Relaxed structures: Ni6In2BiSb

Biaxial strain was applied to Ni6In2BiSb in the (100) plane. Positive strain is tensile. Indices refer to the conventional cell of the ordered crystal (Pmm2). On the hexagonal axes of the simpler crystal in which Sb and Bi aren't told apart, (100) is of the type {11-20}. The atoms and the rest of the lattice relaxed, so that the only stress is the imposed one.

Ni6In2BiSb (Pmm2), relaxed in r2SCAN (VASP):
{"group": "Pmm2", "cell": {"a": 4.197, "b": 5.162, "c": 7.3}, "sites": [["Bi", "1b", 0, 0.5, 0.6681], ["In", "1a", 0, 0, 0.0015], ["In", "1c", 0.5, 0, 0.4989], ["Ni", "1b", 0, 0.5, 0.007], ["Ni", "1d", 0.5, 0.5, 0.4903], ["Ni", "2g", 0, 0.2535, 0.327], ["Ni", "2h", 0.5, 0.2508, 0.8412], ["Sb", "1d", 0.5, 0.5, 0.1644]]}

Ni6In2BiSb (Pmm2), -1% biaxial strain in the (100) plane, relaxed in r2SCAN (VASP):
{"group": "Pmm2", "cell": {"a": 4.238, "b": 5.111, "c": 7.228}, "sites": [["Bi", "1b", 0, 0.5, 0.6672], ["In", "1a", 0, 0, 0.9999], ["In", "1c", 0.5, 0, 0.4979], ["Ni", "1b", 0, 0.5, 0.0085], ["Ni", "1d", 0.5, 0.5, 0.492], ["Ni", "2g", 0, 0.2528, 0.3279], ["Ni", "2h", 0.5, 0.2506, 0.841], ["Sb", "1d", 0.5, 0.5, 0.1634]]}

Ni6In2BiSb (Pmm2), -1% biaxial strain in the (100) plane, relaxed in PBEsol (VASP):
{"group": "Pmm2", "cell": {"a": 4.222, "b": 5.075, "c": 7.197}, "sites": [["Bi", "1b", 0, 0.5, 0.6672], ["In", "1a", 0, 0, 0.9994], ["In", "1c", 0.5, 0, 0.4979], ["Ni", "1b", 0, 0.5, 0.0085], ["Ni", "1d", 0.5, 0.5, 0.4927], ["Ni", "2g", 0, 0.2522, 0.3281], ["Ni", "2h", 0.5, 0.2504, 0.8405], ["Sb", "1d", 0.5, 0.5, 0.1637]]}

Ni6In2BiSb (Pmm2), -0.5% biaxial strain in the (100) plane, relaxed in r2SCAN (VASP):
{"group": "Pmm2", "cell": {"a": 4.217, "b": 5.137, "c": 7.265}, "sites": [["Bi", "1b", 0, 0.5, 0.6676], ["In", "1a", 0, 0, 0.0007], ["In", "1c", 0.5, 0, 0.4985], ["Ni", "1b", 0, 0.5, 0.0077], ["Ni", "1d", 0.5, 0.5, 0.4912], ["Ni", "2g", 0, 0.2531, 0.3274], ["Ni", "2h", 0.5, 0.2507, 0.8412], ["Sb", "1d", 0.5, 0.5, 0.1639]]}

Ni6In2BiSb (Pmm2), -0.5% biaxial strain in the (100) plane, relaxed in PBEsol (VASP):
{"group": "Pmm2", "cell": {"a": 4.202, "b": 5.101, "c": 7.233}, "sites": [["Bi", "1b", 0, 0.5, 0.6676], ["In", "1a", 0, 0, 0.0003], ["In", "1c", 0.5, 0, 0.4985], ["Ni", "1b", 0, 0.5, 0.0077], ["Ni", "1d", 0.5, 0.5, 0.4917], ["Ni", "2g", 0, 0.2526, 0.3277], ["Ni", "2h", 0.5, 0.2505, 0.8407], ["Sb", "1d", 0.5, 0.5, 0.1641]]}

Ni6In2BiSb (Pmm2), +0.5% biaxial strain in the (100) plane, relaxed in r2SCAN (VASP):
{"group": "Pmm2", "cell": {"a": 4.177, "b": 5.189, "c": 7.338}, "sites": [["Bi", "1b", 0, 0.5, 0.6686], ["In", "1a", 0, 0, 0.0023], ["In", "1c", 0.5, 0, 0.4993], ["Ni", "1b", 0, 0.5, 0.0063], ["Ni", "1d", 0.5, 0.5, 0.4894], ["Ni", "2g", 0, 0.2539, 0.3265], ["Ni", "2h", 0.5, 0.2509, 0.8415], ["Sb", "1d", 0.5, 0.5, 0.1648]]}

Ni6In2BiSb (Pmm2), +0.5% biaxial strain in the (100) plane, relaxed in PBEsol (VASP):
{"group": "Pmm2", "cell": {"a": 4.162, "b": 5.152, "c": 7.306}, "sites": [["Bi", "1b", 0, 0.5, 0.6685], ["In", "1a", 0, 0, 0.0021], ["In", "1c", 0.5, 0, 0.4997], ["Ni", "1b", 0, 0.5, 0.0061], ["Ni", "1d", 0.5, 0.5, 0.4898], ["Ni", "2g", 0, 0.2533, 0.3267], ["Ni", "2h", 0.5, 0.2507, 0.8411], ["Sb", "1d", 0.5, 0.5, 0.1649]]}

Ni6In2BiSb (Pmm2), +1% biaxial strain in the (100) plane, relaxed in r2SCAN (VASP):
{"group": "Pmm2", "cell": {"a": 4.157, "b": 5.214, "c": 7.374}, "sites": [["Bi", "1b", 0, 0.5, 0.6691], ["In", "1a", 0, 0, 0.0031], ["In", "1c", 0.5, 0, 0.4996], ["Ni", "1b", 0, 0.5, 0.0056], ["Ni", "1d", 0.5, 0.5, 0.4886], ["Ni", "2g", 0, 0.2543, 0.3259], ["Ni", "2h", 0.5, 0.2509, 0.8417], ["Sb", "1d", 0.5, 0.5, 0.1654]]}

Ni6In2BiSb (Pmm2), +1% biaxial strain in the (100) plane, relaxed in PBEsol (VASP):
{"group": "Pmm2", "cell": {"a": 4.142, "b": 5.178, "c": 7.342}, "sites": [["Bi", "1b", 0, 0.5, 0.669], ["In", "1a", 0, 0, 0.0029], ["In", "1c", 0.5, 0, 0.5002], ["Ni", "1b", 0, 0.5, 0.0053], ["Ni", "1d", 0.5, 0.5, 0.4889], ["Ni", "2g", 0, 0.2537, 0.3262], ["Ni", "2h", 0.5, 0.2508, 0.8413], ["Sb", "1d", 0.5, 0.5, 0.1654]]}

Ni6In2BiSb (Pmm2), +1% biaxial strain in the (100) plane, other dimensions held, relaxed in r2SCAN (VASP):
{"group": "Pmm2", "cell": {"a": 4.198, "b": 5.214, "c": 7.374}, "sites": [["Bi", "1b", 0, 0.5, 0.6686], ["In", "1a", 0, 0, 0.0023], ["In", "1c", 0.5, 0, 0.499], ["Ni", "1b", 0, 0.5, 0.0064], ["Ni", "1d", 0.5, 0.5, 0.4891], ["Ni", "2g", 0, 0.2544, 0.3261], ["Ni", "2h", 0.5, 0.2512, 0.8421], ["Sb", "1d", 0.5, 0.5, 0.1648]]}

Ni6In2BiSb (Pmm2), +1% biaxial strain in the (100) plane, other dimensions held, relaxed in PBEsol (VASP):
{"group": "Pmm2", "cell": {"a": 4.182, "b": 5.178, "c": 7.342}, "sites": [["Bi", "1b", 0, 0.5, 0.6685], ["In", "1a", 0, 0, 0.0021], ["In", "1c", 0.5, 0, 0.4994], ["Ni", "1b", 0, 0.5, 0.0063], ["Ni", "1d", 0.5, 0.5, 0.4896], ["Ni", "2g", 0, 0.2539, 0.3264], ["Ni", "2h", 0.5, 0.2511, 0.8416], ["Sb", "1d", 0.5, 0.5, 0.1649]]}
